Tetragonal Pd2HfGe2 from first principles

This crystal was modelled from Co2HfGe2 (I4/mmm) by replacing Co by Pd.

Method
We optimised the atoms and lattice with plane-wave r2SCAN in our DFT code, keeping the symmetry. For comparison we relaxed it with the hybrid HSE06 (our DFT code), PBEsol (our DFT code) and the machine-learned potential PET-OMat-S.

Computing times, on virtual CPUs of a shared AMD EPYC server
Method | k-points | One run
r2SCAN (our DFT code) | 9×9×9 | 37 s on 1 CPU
r2SCAN (GPAW) | 9×9×9 | not given
PBEsol (our DFT code) | 9×9×9 | 20 s on 1 CPU
r2SCAN (our DFT code, second run) | 9×9×9 | 87 s on 1 CPU
mBEEF (VASP) | 9×9×9 | not given
HSE12s (our DFT code) | 7×7×7 | 35 s on 4 CPUs
HSE06 (our DFT code) | 7×7×7 | 34 s on 4 CPUs
PET-OMat-S | n/a | under 1 s on 1 CPU
One run is the wall time to compute the 5-atom cell from scratch, at fixed geometry with those k-points, plus any analysis of its bands, orbitals and charges, which differs between methods.

A machine-learned potential finds that this structure, once disturbed, distorts and gains at least 17 meV per atom. HSE06 tends to make a metal's bands too wide and its moments too large, so a GGA is often nearer to measurement. The density of states is a broadened average over interpolated bands, and can be 20% or more from the value at the Fermi level itself.

Structure
Tetragonal, I4/mmm (No. 139), with a = 3.979 Å, c = 10.583 Å
Pd 4d (0, 1/2, 1/4)
Ge 4e (0, 0, 0.3888)
Hf 2a (0, 0, 0)

Properties
Property | r2SCAN | HSE06 | PBEsol | PET-OMat-S
Formation energy (eV/atom) | −0.465 | −0.606 | −0.515 | −0.460
Volume per atom (Å³) | 16.76 | 16.76 | 16.49 | 17.00
Density of states at E_F (states/eV per atom) | 0.47 | 0.34 | 0.52 | n/a
Highest phonon at Γ (cm⁻¹) | n/a | n/a | 328 | 306

It has no band gap in r2SCAN, and the states at the Fermi level are mainly Hf d and Pd d. It has none in HSE12s or HSE06 either.

Stability
At 0 K, PBEsol finds it unstable against strain, though HSE06 finds no imaginary vibration at the zone centre.